Relaxed structures: HfZrTi2O8

In HfZrTi2O8, every Ti atom was replaced by Si, Ge or Nb. Each began in the structure of HfZrTi2O8, and the atoms and the lattice relaxed within its symmetry.

HfZrSi2O8 (Cm), unstable to distortion according to a learned potential, relaxed in r2SCAN (VASP):
{"group": "Cm", "cell": {"a": 12.184, "b": 3.731, "c": 6.913, "beta": 113.02}, "sites": [["Hf", "2a", 0.2471, 0, 0.3606], ["O", "2a", 0.0174, 0, 0.803], ["O", "2a", 0.0587, 0, 0.2336], ["O", "2a", 0.1944, 0, 0.6415], ["O", "2a", 0.2329, 0, 0.0724], ["O", "2a", 0.3029, 0.5, 0.441], ["O", "2a", 0.3168, 0.5, 0.9103], ["O", "2a", 0.4347, 0, 0.9674], ["O", "2a", 0.4418, 0, 0.4304], ["Si", "2a", 0.2854, 0, 0.8936], ["Si", "2a", 0.4657, 0.5, 0.9831], ["Zr", "2a", 0.0022, 0, 0.5131]]}

HfZrSi2O8 (Cm), unstable to distortion according to a learned potential, relaxed in PBEsol (VASP):
{"group": "Cm", "cell": {"a": 12.146, "b": 3.726, "c": 6.912, "beta": 112.84}, "sites": [["Hf", "2a", 0.2478, 0, 0.3626], ["O", "2a", 0.0186, 0, 0.8018], ["O", "2a", 0.0591, 0, 0.2355], ["O", "2a", 0.1937, 0, 0.6395], ["O", "2a", 0.2317, 0, 0.0734], ["O", "2a", 0.3044, 0.5, 0.4438], ["O", "2a", 0.316, 0.5, 0.9095], ["O", "2a", 0.4353, 0, 0.9677], ["O", "2a", 0.4411, 0, 0.4284], ["Si", "2a", 0.2845, 0, 0.893], ["Si", "2a", 0.4664, 0.5, 0.9834], ["Zr", "2a", 0.0015, 0, 0.5115]]}

HfZrGe2O8 (Cm), relaxed in r2SCAN (VASP):
{"group": "Cm", "cell": {"a": 12.039, "b": 3.856, "c": 7.153, "beta": 111.58}, "sites": [["Ge", "2a", 0.2776, 0, 0.8897], ["Ge", "2a", 0.4738, 0.5, 0.9869], ["Hf", "2a", 0.2515, 0, 0.3695], ["O", "2a", 0.0237, 0, 0.7895], ["O", "2a", 0.0606, 0, 0.2495], ["O", "2a", 0.1925, 0, 0.626], ["O", "2a", 0.2268, 0, 0.0858], ["O", "2a", 0.3023, 0.5, 0.431], ["O", "2a", 0.3113, 0.5, 0.906], ["O", "2a", 0.4406, 0, 0.9714], ["O", "2a", 0.4421, 0, 0.4404], ["Zr", "2a", 0.4973, 0.5, 0.5043]]}

HfZrNb2O8 (Cm), relaxed in r2SCAN (VASP):
{"group": "Cm", "cell": {"a": 10.634, "b": 4.085, "c": 7.859, "beta": 111.41}, "sites": [["Hf", "2a", 0.2508, 0.5, 0.632], ["Nb", "2a", 0.0203, 0, 0.0123], ["Nb", "2a", 0.2286, 0.5, 0.1119], ["O", "2a", 0.0231, 0.5, 0.0111], ["O", "2a", 0.043, 0.5, 0.5212], ["O", "2a", 0.2129, 0, 0.6066], ["O", "2a", 0.2258, 0, 0.1143], ["O", "2a", 0.2859, 0.5, 0.3873], ["O", "2a", 0.2868, 0.5, 0.9022], ["O", "2a", 0.4597, 0.5, 0.2199], ["O", "2a", 0.4621, 0.5, 0.7381], ["Zr", "2a", 0.0011, 0, 0.4933]]}

HfZrNb2O8 (Cm), relaxed in PBEsol (VASP):
{"group": "Cm", "cell": {"a": 10.578, "b": 4.07, "c": 7.839, "beta": 111.5}, "sites": [["Hf", "2a", 0.2508, 0.5, 0.632], ["Nb", "2a", 0.0203, 0, 0.0126], ["Nb", "2a", 0.2285, 0.5, 0.112], ["O", "2a", 0.0223, 0.5, 0.01], ["O", "2a", 0.042, 0.5, 0.5212], ["O", "2a", 0.2132, 0, 0.6065], ["O", "2a", 0.2263, 0, 0.1141], ["O", "2a", 0.2852, 0.5, 0.3866], ["O", "2a", 0.2879, 0.5, 0.9029], ["O", "2a", 0.4592, 0.5, 0.2199], ["O", "2a", 0.4631, 0.5, 0.7387], ["Zr", "2a", 0.001, 0, 0.4935]]}

HfZrSi2O8 (Cm), held on the lattice of HfZrTi2O8, relaxed in r2SCAN (VASP):
{"group": "Cm", "cell": {"a": 10.854, "b": 3.926, "c": 7.726, "beta": 110.49}, "sites": [["Hf", "2a", 0.2516, 0.5, 0.679], ["O", "2a", 0.0437, 0.5, 0.5272], ["O", "2a", 0.0535, 0.5, 0.0303], ["O", "2a", 0.1942, 0, 0.0913], ["O", "2a", 0.2123, 0, 0.6047], ["O", "2a", 0.2618, 0.5, 0.9304], ["O", "2a", 0.2956, 0.5, 0.3378], ["O", "2a", 0.4521, 0.5, 0.7842], ["O", "2a", 0.4887, 0.5, 0.1947], ["Si", "2a", 0.0314, 0, 0.0108], ["Si", "2a", 0.2164, 0.5, 0.1113], ["Zr", "2a", 0.4985, 0.5, 0.4484]]}

HfZrSi2O8 (Cm), held on the lattice of HfZrTi2O8, relaxed in PBEsol (VASP):
{"group": "Cm", "cell": {"a": 10.839, "b": 3.914, "c": 7.699, "beta": 110.56}, "sites": [["Hf", "2a", 0.2516, 0.5, 0.6757], ["O", "2a", 0.0435, 0.5, 0.5292], ["O", "2a", 0.053, 0.5, 0.0291], ["O", "2a", 0.1948, 0, 0.0926], ["O", "2a", 0.2116, 0, 0.6018], ["O", "2a", 0.2635, 0.5, 0.9294], ["O", "2a", 0.2954, 0.5, 0.3423], ["O", "2a", 0.4527, 0.5, 0.7799], ["O", "2a", 0.4876, 0.5, 0.1963], ["Si", "2a", 0.0302, 0, 0.0098], ["Si", "2a", 0.2177, 0.5, 0.1126], ["Zr", "2a", 0.4984, 0.5, 0.4513]]}
